Relaxed structures: Mg3ZnGe2Si2O12

In Mg3ZnGe2Si2O12, every Ge atom was replaced by Ti or Sn. Each began in the structure of Mg3ZnGe2Si2O12, and the atoms and the lattice relaxed within its symmetry.

Mg3ZnGe2Si2O12 (P1), relaxed in r2SCAN (VASP):
20
Lattice="-0.9808 -4.4509 -4.6587 -0.9851 4.4661 -4.6724 5.0771 -0.0025 0.0068" pbc="T T T"
O 2.682 -0.84 -8.161
O 0.103 0.828 -8.166
Si 2.609 -0.784 -6.54
Si 0.066 0.81 -6.537
O 1.654 0.516 -6.058
O -0.889 -0.485 -6.041
O 2.003 -2.053 -5.778
O -0.518 2.089 -5.777
Mg 2.872 2.073 -4.654
Zn 2.825 -3.604 -4.644
Mg 0.339 -2.068 -4.649
Mg 0.288 3.629 -4.647
O 1.206 2.19 -3.567
O 3.758 -2.175 -3.548
O 1.309 -0.625 -3.383
O 3.844 0.636 -3.365
Ge 2.994 -0.849 -2.797
Ge 0.461 0.863 -2.809
O 3.006 -0.821 -1.056
O 0.5 0.799 -1.067

Mg3ZnGe2Si2O12 (P1), relaxed in PBEsol (VASP):
20
Lattice="-0.9769 -4.4564 -4.6623 -0.9806 4.4718 -4.6761 5.0848 -0.0022 0.0006" pbc="T T T"
O 2.693 -0.839 -8.181
O 0.115 0.83 -8.182
Si 2.625 -0.788 -6.551
Si 0.08 0.812 -6.545
O 1.676 0.524 -6.058
O -0.871 -0.497 -6.041
O 2.012 -2.062 -5.784
O -0.513 2.095 -5.781
Zn 2.833 -3.606 -4.652
Mg 0.338 -2.058 -4.661
Mg 2.876 2.062 -4.67
Mg 0.293 3.638 -4.653
O 1.213 2.198 -3.567
O 3.769 -2.185 -3.548
O 1.311 -0.626 -3.39
O 3.85 0.635 -3.38
Ge 3 -0.853 -2.802
Ge 0.461 0.867 -2.812
O 3.014 -0.82 -1.056
O 0.497 0.803 -1.065

Mg3ZnGe2Si2O12 (P1), relaxed in LAK (VASP):
20
Lattice="-1.0131 -4.4883 -4.6917 -1.0189 4.5093 -4.7105 5.1207 -0.0033 0.0336" pbc="T T T"
O 2.669 -0.853 -8.195
O 0.056 0.842 -8.215
Si 2.574 -0.784 -6.573
Si 0.009 0.817 -6.584
O -0.979 -0.452 -6.102
O 1.588 0.494 -6.112
O 1.992 -2.061 -5.803
O -0.546 2.108 -5.817
Zn 2.834 -3.633 -4.655
Mg 0.342 -2.11 -4.657
Mg 2.894 2.119 -4.654
Mg 0.273 3.657 -4.675
O 3.787 -2.194 -3.562
O 1.208 2.22 -3.598
O 1.308 -0.635 -3.399
O 3.864 0.652 -3.363
Ge 3.009 -0.855 -2.798
Ge 0.455 0.875 -2.826
O 0.516 0.803 -1.062
O 3.035 -0.832 -1.034

Mg3ZnTi2Si2O12 (P1), relaxed in PBEsol (VASP):
20
Lattice="-1.04 -4.4854 -4.6917 -1.0445 4.499 -4.7038 5.1681 -0.0025 0.0515" pbc="T T T"
O 2.691 -0.842 -8.172
O 0.07 0.828 -8.202
Si 0.025 0.807 -6.56
Si 2.611 -0.786 -6.539
O -0.975 -0.467 -6.079
O 1.613 0.493 -6.071
O 2.04 -2.082 -5.768
O -0.522 2.113 -5.792
Mg 0.329 -2.129 -4.665
Mg 0.287 3.681 -4.657
Zn 2.873 -3.654 -4.636
Mg 2.911 2.133 -4.648
O 1.209 2.224 -3.553
O 3.799 -2.218 -3.515
O 1.187 -0.68 -3.432
O 3.768 0.687 -3.396
Ti 0.36 0.871 -2.859
Ti 2.941 -0.861 -2.826
O 0.524 0.812 -1.051
O 3.093 -0.819 -1.019

Mg3ZnTi2Si2O12 (P1), relaxed in LAK (VASP):
20
Lattice="-1.1053 -4.5239 -4.7351 -1.1098 4.5431 -4.7528 5.2148 -0.0025 0.1134" pbc="T T T"
O -0.036 0.84 -8.253
O 2.625 -0.854 -8.19
Si 2.507 -0.785 -6.566
Si -0.105 0.816 -6.618
O -1.167 -0.39 -6.165
O 1.447 0.432 -6.137
O 1.997 -2.095 -5.792
O -0.584 2.14 -5.846
Mg 0.325 -2.192 -4.653
Mg 0.25 3.704 -4.685
Zn 2.86 -3.677 -4.634
Mg 2.927 2.201 -4.606
O 1.191 2.253 -3.585
O 3.81 -2.231 -3.515
O 1.183 -0.692 -3.439
O 3.787 0.707 -3.363
Ti 0.35 0.882 -2.871
Ti 2.951 -0.865 -2.802
O 3.127 -0.838 -0.978
O 0.554 0.814 -1.045

Mg3ZnSn2Si2O12 (P1), relaxed in PBEsol (VASP):
20
Lattice="-1.5362 -4.3883 -4.9561 -1.5419 4.5248 -5.0892 5.1847 -0.0003 0.5867" pbc="T T T"
O -0.766 0.931 -8.599
O 1.892 -0.735 -8.273
Si -0.865 0.89 -6.974
Si 1.725 -0.653 -6.653
O 0.152 -0.252 -6.31
O -0.579 2.325 -6.263
O 2.738 0.513 -6.005
O 2 -2.084 -5.928
Mg 0.045 3.73 -4.767
Mg 0 -2.083 -4.743
Mg 2.551 2.157 -4.485
Zn 2.647 -3.694 -4.319
O 0.728 -0.617 -3.567
O 0.811 2.372 -3.614
O 3.409 -2.257 -3.3
O 3.334 0.71 -3.276
Sn -0.23 0.993 -2.738
Sn 2.351 -0.861 -2.438
O 0.889 0.693 -1.054
O 3.417 -0.717 -0.693

Mg3ZnTi2Si2O12 (P1), held on the lattice of Mg3ZnGe2Si2O12, relaxed in r2SCAN (VASP):
20
Lattice="-0.9805 -4.4513 -4.6584 -0.9845 4.4664 -4.6719 5.0766 -0.0023 0.0065" pbc="T T T"
O 2.725 -0.843 -8.138
O 0.14 0.83 -8.144
Si 2.647 -0.78 -6.519
Si 0.104 0.804 -6.518
O -0.849 -0.489 -6.022
O 1.693 0.52 -6.042
O 2.056 -2.053 -5.755
O -0.462 2.09 -5.756
Mg 0.344 -2.096 -4.671
Mg 2.882 2.103 -4.671
Zn 2.853 -3.643 -4.634
Mg 0.315 3.665 -4.634
O 3.771 -2.223 -3.523
O 1.227 2.237 -3.538
O 1.155 -0.674 -3.449
O 3.689 0.684 -3.431
Ti 0.368 0.888 -2.858
Ti 2.901 -0.876 -2.843
O 0.522 0.799 -1.054
O 3.036 -0.813 -1.038

Mg3ZnTi2Si2O12 (P1), held on the lattice of Mg3ZnGe2Si2O12, relaxed in PBEsol (VASP):
20
Lattice="-0.9769 -4.4565 -4.6623 -0.9806 4.4718 -4.6762 5.0848 -0.0022 0.0006" pbc="T T T"
O 2.732 -0.84 -8.159
O 0.15 0.829 -8.162
Si 2.662 -0.785 -6.531
Si 0.116 0.808 -6.527
O -0.832 -0.5 -6.022
O 1.714 0.528 -6.041
O 2.063 -2.062 -5.762
O -0.46 2.097 -5.761
Mg 0.342 -2.088 -4.683
Mg 2.884 2.094 -4.688
Zn 2.863 -3.644 -4.642
Mg 0.319 3.671 -4.642
O 3.777 -2.223 -3.524
O 1.23 2.232 -3.539
O 1.167 -0.674 -3.448
O 3.705 0.682 -3.436
Ti 0.373 0.882 -2.861
Ti 2.911 -0.87 -2.849
O 0.516 0.804 -1.058
O 3.041 -0.811 -1.045

Mg3ZnTi2Si2O12 (P1), held on the lattice of Mg3ZnGe2Si2O12, relaxed in LAK (VASP):
20
Lattice="-1.013 -4.4883 -4.6917 -1.0189 4.5094 -4.7106 5.1204 -0.0034 0.0336" pbc="T T T"
O 2.706 -0.852 -8.175
O 0.09 0.842 -8.195
Si 2.613 -0.78 -6.555
Si 0.048 0.815 -6.567
O -0.936 -0.457 -6.084
O 1.63 0.5 -6.096
O 2.044 -2.061 -5.785
O -0.494 2.11 -5.8
Mg 0.346 -2.134 -4.677
Mg 2.902 2.144 -4.667
Mg 0.299 3.691 -4.662
Zn 2.858 -3.671 -4.644
O 1.221 2.254 -3.57
O 3.793 -2.231 -3.539
O 1.161 -0.686 -3.462
O 3.716 0.702 -3.426
Ti 0.366 0.891 -2.87
Ti 2.92 -0.875 -2.842
O 0.54 0.804 -1.05
O 3.064 -0.828 -1.02
